Crystal record: Y2Pd4In3 (P-3m1)

The starting structure is a calculated one from the Alexandria database (agm005631324).

r2SCAN: meta-GGA DFT (VASP), gave the structure
HSE06: hybrid DFT (VASP), at the r2SCAN geometry
PBEsol: plane-wave DFT (GPAW), relaxed for itself
SevenNet-l3i5: machine-learned potential, relaxed for itself

Computing times, on virtual CPUs of a shared Intel Xeon server
Method | k-points | One run
r2SCAN (VASP) | 8×8×4 | not given
r2SCAN (GPAW) | 8×8×4 | 19 min on 8 CPUs
PBEsol (GPAW) | 8×8×4 | 3.1 min on 4 CPUs
HLE17 (VASP) | 8×8×4 | not given
r2SCAN+rVV10 (VASP) | 8×8×4 | not given
HSE06 (VASP) | 8×8×4 | not given
HSE12 (VASP) | 8×8×4 | not given
SevenNet-l3i5 | n/a | under 1 s on 1 CPU
One run is the wall time to compute the 9-atom cell from scratch, at fixed geometry with those k-points, plus any analysis of its bands, orbitals and charges, which differs between methods. HSE06 (VASP) takes its exact exchange from every second k-point along each axis. HSE12 (VASP) takes its exact exchange from every second k-point along each axis.

A machine-learned potential finds that this structure, once disturbed, distorts and gains at least 23 meV per atom. HSE06 tends to make a metal's bands too wide and its moments too large, so a GGA is often nearer to measurement. The density of states is a broadened average over interpolated bands, and can be 20% or more from the value at the Fermi level itself.

data_Y2Pd4In3
_symmetry_space_group_name_H-M 'P-3m1'
_symmetry_Int_Tables_number 164
_cell_length_a 4.762
_cell_length_b 4.762
_cell_length_c 9.083
_cell_angle_alpha 90
_cell_angle_beta 90
_cell_angle_gamma 120
loop_
_atom_site_label
_atom_site_fract_x
_atom_site_fract_y
_atom_site_fract_z
Y1 0.3333 0.6667 0.2173
Pd1 0 0 0.3503
Pd2 0.6667 0.3333 0.0975
In1 0 0 0
In2 0.6667 0.3333 0.4144

At 0 K, SevenNet-l3i5 finds it unstable against strain.

Formation energy (eV/atom): r2SCAN gives −0.770, PBEsol gives −0.736, SevenNet-l3i5 gives −0.718
Volume per atom (Å³): r2SCAN gives 19.82, PBEsol gives 19.20, SevenNet-l3i5 gives 20.23
Density of states at E_F (states/eV per atom): r2SCAN gives 0.42, HSE06 gives 0.33, PBEsol gives 0.45

It has no band gap in r2SCAN. It has none in HSE06 or HSE12 either.